Relaxed structures: Hf2SnSiO8

One point defect at a time was put into Hf2SnSiO8: O vacancy (site 2 of 4); O vacancy (site 4 of 4); Si-on-Hf antisite (site 1 of 2). The perfect cell has 24 atoms. Its lattice was held, and the atoms relaxed.

Hf2SnSiO8 (Cmm2), relaxed in r2SCAN (VASP):
{"group": "Cmm2", "cell": {"a": 6.546, "b": 6.588, "c": 6.171}, "sites": [["Hf", "2a", 0, 0, 0.0022], ["Hf", "2b", 0, 0.5, 0.2623], ["O", "4d", 0.1839, 0, 0.7234], ["O", "4d", 0.184, 0, 0.2816], ["O", "4e", 0, 0.2781, 0.4962], ["O", "4e", 0, 0.3083, 0.9974], ["Si", "2a", 0, 0, 0.5014], ["Sn", "2b", 0, 0.5, 0.7369]]}

A neutral O vacancy (site 2 of 4) in Hf2SnSiO8 (Cmm2), 24-atom cell, relaxed in r2SCAN (VASP):
23
Lattice="6.5458 0 0 0 -6.5884 0 -3.2729 3.2942 -6.1713" pbc="T T T"
O 0 -2.074 -6.165
Hf 0 -0.141 -6.158
Hf 3.273 -3.236 -6.114
Sn 0 -3.865 -4.81
Sn 3.273 0.022 -4.604
O -1.206 0.067 -4.472
O 1.206 0.067 -4.472
O -2.059 -3.283 -4.415
O 2.059 -3.283 -4.415
Si 3.273 -3.214 -3.082
O 0 -1.761 -3.074
O 3.273 -1.409 -3.077
O 3.273 1.474 -3.058
O 0 -4.812 -2.968
Si 0 -0.044 -3.025
Hf 0 -3.179 -1.728
O 2.089 -3.227 -1.697
O 4.457 -3.227 -1.697
O 1.227 -0.012 -1.668
O 5.319 -0.012 -1.668
Hf 3.273 0.089 -1.672
O 0 -4.514 -0.028
O 0 -1.991 -0.01

A neutral O vacancy (site 2 of 4) in Hf2SnSiO8 (Cmm2), 24-atom cell, relaxed in PBE (VASP):
23
Lattice="6.6155 0 0 0 -6.6611 0 -3.3077 3.3306 -6.2191" pbc="T T T"
Hf 3.308 -3.266 -6.152
Hf 0 -0.182 -6.212
Sn 0 -3.975 -4.863
Sn 3.308 0.026 -4.655
O -1.213 0.075 -4.518
O 1.213 0.075 -4.518
O -2.086 -3.318 -4.45
O 2.086 -3.318 -4.45
Si 3.308 -3.24 -3.106
O 0 -1.754 -3.064
O 3.308 -1.421 -3.095
O 3.308 1.488 -3.086
O 0 -4.869 -2.976
Si 0 -0.035 -3.024
O 2.112 -3.264 -1.708
O 4.503 -3.264 -1.708
Hf 0 -3.205 -1.748
O 1.244 0.003 -1.664
O 5.371 0.003 -1.664
Hf 3.308 0.099 -1.703
O 3.308 -5.447 -0.004
O 0 -4.56 -0.039
O 0 -2.006 -0.024

A neutral O vacancy (site 4 of 4) in Hf2SnSiO8 (Cmm2), 24-atom cell, relaxed in r2SCAN (VASP):
23
Lattice="6.5458 0 0 0 -6.5884 0 -3.2729 3.2942 -6.1713" pbc="T T T"
Hf 3.273 -3.228 -6.153
O 3.273 -1.195 -6.135
O 0 -2.129 -6.046
O -2.099 -3.226 -4.493
O 2.099 -3.226 -4.493
Sn 3.273 0.03 -4.533
Sn 0 -3.689 -4.429
O -1.177 0.051 -4.437
O 1.177 0.051 -4.437
Si 3.273 -3.275 -3.145
Si 0 -0.17 -3.087
O 3.273 1.481 -3.119
O 3.273 -1.434 -3.017
O 0 -1.797 -2.944
O 2.054 -3.38 -1.768
O 4.492 -3.38 -1.768
O 1.187 0.194 -1.805
O 5.359 0.194 -1.805
Hf 0 -3.258 -1.622
Hf 3.273 0.063 -1.583
O 3.273 -1.366 -0.108
Hf 3.273 -3.404 -0.039
O 0 -1.98 -0.026

A neutral O vacancy (site 4 of 4) in Hf2SnSiO8 (Cmm2), 24-atom cell, relaxed in PBE (VASP):
23
Lattice="6.6155 0 0 0 -6.6611 0 -3.3077 3.3306 -6.2191" pbc="T T T"
Hf 3.308 -3.253 -6.197
O 3.308 -1.202 -6.186
O 0 -2.152 -6.107
Sn 3.308 0.032 -4.566
Sn 0 -3.758 -4.47
O -2.127 -3.264 -4.529
O 2.127 -3.264 -4.529
O -1.18 0.058 -4.472
O 1.18 0.058 -4.472
Si 3.308 -3.313 -3.172
Si 0 -0.174 -3.101
O 3.308 1.494 -3.134
O 0 -1.813 -2.952
O 3.308 -1.451 -3.033
O 2.072 -3.421 -1.782
O 4.544 -3.421 -1.782
O 1.199 0.197 -1.815
O 5.417 0.197 -1.815
Hf 0 -3.27 -1.627
Hf 3.308 0.061 -1.596
O 3.308 -1.393 -0.128
Hf 3.308 -3.45 -0.046
O 0 -1.993 -0.031

A neutral Si-on-Hf antisite (site 1 of 2) in Hf2SnSiO8 (Cmm2), 24-atom cell, relaxed in r2SCAN (VASP):
24
Lattice="6.5458 0 0 0 -6.5884 0 -3.2729 3.2942 -6.1713" pbc="T T T"
O 0 -2.009 -6.169
O 0 2.009 -6.169
O -2.125 -3.294 -4.669
O 2.125 -3.294 -4.669
Sn 0 -3.294 -4.587
Sn 3.273 0 -4.589
O -1.201 0 -4.419
O 1.201 0 -4.419
Si 3.273 -3.294 -3.176
O 3.273 -1.453 -3.081
O 3.273 1.453 -3.081
O 0 -4.75 -3.048
O 0 -1.838 -3.048
Si 0 0 -3.005
O 2.065 -3.294 -1.792
O 4.48 -3.294 -1.792
Hf 0 -3.294 -1.579
Hf 3.273 0 -1.597
O 1.151 0 -1.486
O 5.395 0 -1.486
O 0 -4.692 -0.002
Hf 3.273 -3.294 -0.017
O 0 -1.896 -0.002
Si 0 0 -0.005

A neutral Si-on-Hf antisite (site 1 of 2) in Hf2SnSiO8 (Cmm2), 24-atom cell, relaxed in PBE (VASP):
24
Lattice="6.6155 0 0 0 -6.6611 0 -3.3077 3.3306 -6.2191" pbc="T T T"
O -2.154 -3.331 -4.704
O 2.154 -3.331 -4.704
Sn 0 -3.331 -4.627
Sn 3.308 0 -4.625
O -1.206 0 -4.457
O 1.206 0 -4.457
Si 3.308 -3.331 -3.195
O 0 -4.802 -3.062
O 0 -1.859 -3.062
O 3.308 -1.466 -3.093
O 3.308 1.466 -3.093
Si 0 0 -3.026
O 2.089 -3.331 -1.803
O 4.526 -3.331 -1.803
Hf 0 -3.331 -1.596
Hf 3.308 0 -1.61
O 1.163 0 -1.497
O 5.452 0 -1.497
O 3.308 -5.36 -0.004
O 0 -4.738 -0.012
Hf 3.308 -3.331 -0.02
O 0 -1.923 -0.012
O 3.308 -1.301 -0.004
Si 0 0 -0.008
